Crystal record: In10Sn4Bi (I4/m)

The starting structure is a calculated one from the Alexandria database (agm005999149).

How was it computed?
r2SCAN: meta-GGA DFT (our DFT code), gave the structure
PBEsol: plane-wave DFT (our DFT code), relaxed for itself
PET-MAD-S 1.6: machine-learned potential, relaxed for itself

Computing times, on virtual CPUs of a shared AMD EPYC server
Method | k-points | One run
r2SCAN (our DFT code) | 5×5×5 | 58 s on 2 CPUs
r2SCAN (VASP) | 5×5×5 | not given
PBEsol (our DFT code) | 5×5×5 | 60 s on 1 CPU
r2SCAN+SOC (our DFT code) | 5×5×5 | 72 s on 4 CPUs
HSE06 (our DFT code) | 5×5×5 | 51 s on 16 CPUs
PET-MAD-S 1.6 | n/a | under 1 s on 1 CPU
One run is the wall time to compute the 15-atom cell from scratch, at fixed geometry with those k-points, plus any analysis of its bands, orbitals and charges, which differs between methods.

The density of states is a broadened average over interpolated bands, and can be 20% or more from the value at the Fermi level itself.

Where are the atoms?
The crystal is tetragonal (I4/m). Its primitive cell in POSCAR format:
In10Sn4Bi
1.0
-5.499 5.499 3.8695
5.499 -5.499 3.8695
5.499 5.499 -3.8695
In Sn Bi
10 4 1
Direct
0.75 0.25 0.5
0.25 0.75 0.5
0.8316 0.9364 0.2998
0.1684 0.0636 0.7002
0.5318 0.8316 0.8952
0.4682 0.1684 0.1048
0.6366 0.5318 0.7002
0.3634 0.4682 0.2998
0.9364 0.6366 0.1048
0.0636 0.3634 0.8952
0.1929 0.3924 0.5853
0.8071 0.6076 0.4147
0.6076 0.1929 0.8004
0.3924 0.8071 0.1996
0 0 0

What is known of its stability?
At 0 K, PBEsol finds no imaginary vibration at the zone centre, though PET-MAD-S 1.6 finds almost no stiffness against one strain. In r2SCAN it is unstable against its elements.

What does the calculation predict?
Method | Formation energy (eV/atom) | Volume per atom (Å³) | Bulk modulus (GPa) | Density of states within 0.4 eV of E_F (states/eV per atom)
r2SCAN | 0.066 | 31.20 | n/a | 0.40
PBEsol | 0.073 | 30.07 | 31 | 0.41
PET-MAD-S 1.6 | 0.072 | 31.15 | n/a | n/a

It has no band gap in r2SCAN, and the states at the Fermi level are mainly In p and In s. It has none in HSE06 either. Local-orbital BLYP in the program SIESTA disagrees on the volume per atom, giving 36.74 Å³.